Crystal record: TaInN2 (P3m1)

This crystal was built from TaAlN2 (P3m1; itself made from TaN by substitution) by replacing Al by In.

Method
Structure relaxed by PBEsol in a DFT program. Relaxed separately: the machine-learned potential MACE-MPA-0.

Computing times, on virtual CPUs of a shared Intel Xeon (Granite Rapids) server
Method | k-points | One run
PBEsol | 13×13×6 | 46 s on 1 CPU
r2SCAN+D3(BJ)-ATM | 13×13×6 | 49 s on 1 CPU
HSE06+D3(BJ)-ATM | 7×7×4 | 2.4 min on 1 CPU
MACE-MPA-0 | n/a | under 1 s on 1 CPU
One run is the wall time to compute the 4-atom cell from scratch, at fixed geometry with those k-points, plus any analysis of its bands, orbitals and charges, which differs between methods.

An atom moved by 0.9 Å as the cell relaxed, so its bonds may not be those that it was built with. The cell's proportions changed by 23% as it relaxed. A machine-learned potential finds that this structure, once disturbed, distorts and gains at least 27 meV per atom.

Structure
The crystal is trigonal (P3m1). Its primitive cell in fractional coordinates:
a, b, c = 3.34, 3.34, 7.372 Å; α, β, γ = 90°, 90°, 120°
N 0.3333 0.6667 0.4703
N 0.6667 0.3333 0.7919
In 0.3333 0.6667 0.9677
Ta 0.6667 0.3333 0.5401

Ta has 4 N at 1.86 to 2.00 Å; In has 3 N at 2.32 Å.

Properties
Property | PBEsol | MACE-MPA-0
Band gap (eV) | 0.26 | n/a
Formation energy (eV/atom) | −0.393 | −0.339
Volume per atom (Å³) | 17.81 | 19.48
Highest TO phonon at Γ (cm⁻¹) | 742 | 697

Stability
At 0 K, PBEsol finds it unstable against strain.